Computed properties of Co3Cu2Al2 (R3m)

The starting structure is that of Cu (Fm-3m), with 3/7 of the Cu replaced by Co and 2/7 of the Cu replaced by Al in one ordered arrangement.

Our DFT code relaxed the cell in r2SCAN, with our DFT code's soft PAW datasets, plane waves to 500 eV, Gaussian smearing of 0.1 eV. That geometry also served for N12 (VASP). A copy was also relaxed with PBEsol (our DFT code) and the machine-learned potential MACE-MPA-0.

Computing times, on virtual CPUs of a shared AMD EPYC server
Method | k-points | One run
r2SCAN (our DFT code) | 16×16×16 | 1.7 min on 12 CPUs
r2SCAN (VASP) | 16×16×16 | not given
PBEsol (our DFT code) | 16×16×16 | 2.3 min on 8 CPUs
N12 (VASP) | 16×16×16 | not given
MACE-MPA-0 | n/a | under 1 s on 1 CPU
PBEsol+DMFT (w2dynamics) | 14×14×14 | not given
One run is the wall time to compute the 7-atom cell from scratch, at fixed geometry with those k-points, plus any analysis of its bands, orbitals and charges, which differs between methods. DMFT's k-points and times are for primitive cells, which can have fewer atoms, and one run covers its bands and all the iterations of its loop.

r2SCAN tends to overstate a metal's moments. N12 is a nonseparable gradient functional of the Minnesota family, fitted to molecules and solids. The density of states is a broadened average over interpolated bands, and can be 20% or more from the value at the Fermi level itself. The spins were started parallel, and another order may lie lower.

Formation energy (eV/atom): r2SCAN gives 0.077, PBEsol gives 0.082, MACE-MPA-0 gives 0.058
Spin moment per atom (μB): r2SCAN gives 0.74, PBEsol gives 0.60, N12 gives 0.57
Volume per atom (Å³): r2SCAN gives 12.20, PBEsol gives 11.92, MACE-MPA-0 gives 12.50
Bulk modulus (GPa): MACE-MPA-0 gives 142
Density of states at E_F (states/eV per atom): r2SCAN gives 0.53, PBEsol gives 0.83, N12 gives 0.86

It has no band gap in r2SCAN, and the states at the Fermi level are mainly Co d. The force field EAM disagrees on the bulk modulus, giving 90 GPa. Dynamical mean-field theory (PBEsol+DMFT in w2dynamics; U = 7.3 eV and J = 0.88 eV on Co d) describes the paramagnet at 600 K. Such results depend on U and J. The paramagnet is a metal whose quasiparticles are damped, so its mass enhancement is rough. It has a mass enhancement of 2.9 and unscreened d moments of up to 1.1 μB.

At 0 K, MACE-MPA-0 finds no imaginary vibration at the zone centre. In r2SCAN it is unstable against its elements.

The crystal is trigonal, R3m (No. 160, hexagonal axes), with a = 2.618 Å, c = 43.174 Å. Its sites are Al 3a (0, 0, 0.5668), 3a (0, 0, 0.2884); Co 3a (0, 0, 0.7172), 3a (0, 0, 0.4278), 3a (0, 0, 0.8552); Cu 3a (0, 0, 0.0029), 3a (0, 0, 0.1418).